BaZnPb2 (I4/mmm)

BaZnPb2 was derived from BaZnBi2 (I4/mmm) by replacing Bi by Pb.

How was it computed?
r2SCAN: meta-GGA DFT (VASP), gave the structure
PBEsol: plane-wave DFT (VASP), relaxed for itself
MACE-MPA-0: machine-learned potential, relaxed for itself

Computing times, on virtual CPUs of a shared Intel Xeon server
Method | k-points | One run
r2SCAN (VASP) | 8×8×8 | 2.9 min on 16 CPUs
PBEsol (VASP) | 8×8×8 | 4.6 min on 2 CPUs
HSE06 (VASP) | 8×8×8 | 2.9 h on 16 CPUs
MACE-MPA-0 | n/a | under 1 s on 1 CPU
One run is the wall time to compute the 8-atom cell from scratch, at fixed geometry with those k-points, plus any analysis of its bands, orbitals and charges, which differs between methods. HSE06 (VASP) takes its exact exchange from every second k-point along each axis.

The cell's proportions changed by 46% as it relaxed. A machine-learned potential finds that this structure, once disturbed, distorts and gains at least 14 meV per atom. The density of states is a broadened average over interpolated bands, and can be 20% or more from the value at the Fermi level itself.

Where are the atoms?
data_BaZnPb2
_symmetry_space_group_name_H-M 'I4/mmm'
_symmetry_Int_Tables_number 139
_cell_length_a 5.181
_cell_length_b 5.181
_cell_length_c 17.927
_cell_angle_alpha 90
_cell_angle_beta 90
_cell_angle_gamma 90
loop_
_atom_site_label
_atom_site_fract_x
_atom_site_fract_y
_atom_site_fract_z
Zn1 0 0.5 0.25
Ba1 0 0 0.1376
Pb1 0 0.5 0
Pb2 0 0 0.3521

What does the calculation predict?
Property | r2SCAN | PBEsol | MACE-MPA-0
Formation energy (eV/atom) | −0.324 | −0.287 | −0.261
Volume per atom (Å³) | 30.07 | 28.64 | 31.22
Bulk modulus (GPa) | n/a | 39 | 28
Density of states at E_F (states/eV per atom) | 0.46 | 0.47 | n/a
Shear modulus (GPa) | n/a | 18 | 12
Debye temperature from elasticity (K) | n/a | 155 | 129
Highest phonon at Γ (cm⁻¹) | n/a | 126 | 114

It has no band gap in r2SCAN. It has none in HSE06 either.

What is known of its stability?
At 0 K, PBEsol finds a vibration that is very soft or unstable.